Orthorhombic Pd2PtNi5 from first principles

This crystal was built from Fe2PtNi5 (Cmmm; itself made from Ni3Fe by substitution) by replacing Fe by Pd.

VASP relaxed the cell in PBEsol, with PBE PAW potentials (Ni, Pd, Pt), a 500 eV cutoff, Gaussian smearing of 0.1 eV. That geometry also served for r2SCAN (VASP). A copy was also relaxed with the machine-learned potential MACE-MPA-0.

Computing times, on virtual CPUs of a shared server
Method | k-points | One run
PBEsol (VASP) | 8×8×11 | 2.8 min on 8 CPUs
r2SCAN (VASP) | 8×8×11 | 7.5 min on 16 CPUs
MACE-MPA-0 | n/a | under 1 s on 1 CPU
One run is the wall time to compute the 8-atom cell from scratch, at fixed geometry with those k-points, plus any analysis of its bands, orbitals and charges, which differs between methods.

The density of states is a broadened average over interpolated bands, and can be 20% or more from the value at the Fermi level itself. Bulk Pd2PtNi5 was computed with parallel spins. At its relaxed geometry under PBEsol, one antiparallel start ends about 55 meV per magnetic atom higher, and no other order was tried.

Orthorhombic, Cmmm (No. 65), with a = 7.164 Å, b = 7.367 Å, c = 3.685 Å
Pd 4i (0, 0.239, 0)
Ni 4g (0.251, 0, 0), 4f (1/4, 1/4, 1/2), 2d (0, 0, 1/2)
Pt 2c (0, 1/2, 1/2)

Formation energy (eV/atom): PBEsol gives 0.008, MACE-MPA-0 gives 0.008
Spin moment per atom (μB): PBEsol gives 0.55, r2SCAN gives 0.63
Volume per atom (Å³): PBEsol gives 12.15, MACE-MPA-0 gives 12.76
Bulk modulus (GPa): MACE-MPA-0 gives 195
Density of states at E_F (states/eV per atom): PBEsol gives 1.59, r2SCAN gives 1.21

It has no band gap in PBEsol, and the states at the Fermi level are mainly Ni d.

At 0 K, MACE-MPA-0 finds no imaginary vibration in a supercell of 64 atoms.